Computed properties of Sn7SSe4Te2 (R-3m)

This crystal was modelled from Pb7SSe4Te2 (R-3m; itself made from PbSe by substitution) by replacing Pb by Sn.

We optimised the atoms and lattice with plane-wave r2SCAN in VASP, keeping the symmetry. For comparison we relaxed it with PBEsol (VASP) and the machine-learned potential MACE-MPA-0.

Computing times, on virtual CPUs of a shared Intel Xeon server
Method | k-points | One run
r2SCAN (VASP) | 7×7×7 | 3.9 min on 12 CPUs
PBEsol (VASP) | 7×7×7 | 4 min on 8 CPUs
MACE-MPA-0 | n/a | under 1 s on 1 CPU
One run is the wall time to compute the 14-atom cell from scratch, at fixed geometry with those k-points, plus any analysis of its bands, orbitals and charges, which differs between methods.

The formation energy's elemental references include the S8 molecule.

data_Sn7SSe4Te2
_symmetry_space_group_name_H-M 'R-3m'
_symmetry_Int_Tables_number 166
_cell_length_a 4.309
_cell_length_b 4.309
_cell_length_c 73.659
_cell_angle_alpha 90
_cell_angle_beta 90
_cell_angle_gamma 120
loop_
_atom_site_label
_atom_site_fract_x
_atom_site_fract_y
_atom_site_fract_z
S1 0 0 0.5
Se1 0 0 0.2113
Se2 0 0 0.3565
Te1 0 0 0.0726
Sn1 0 0 0.4322
Sn2 0 0 0.1453
Sn3 0 0 0.287
Sn4 0 0 0

Property | Method and value
Formation energy (eV/atom) | r2SCAN gives −0.356, PBEsol gives −0.397, MACE-MPA-0 gives −0.389
Volume per atom (Å³) | r2SCAN gives 28.21, PBEsol gives 27.19, MACE-MPA-0 gives 28.63
Bulk modulus (GPa) | MACE-MPA-0 gives 45

It has no band gap in r2SCAN. mBJ in the program VASP has no result, as it failed a test of convergence.

At 0 K, MACE-MPA-0 finds a vibration that is very soft or unstable.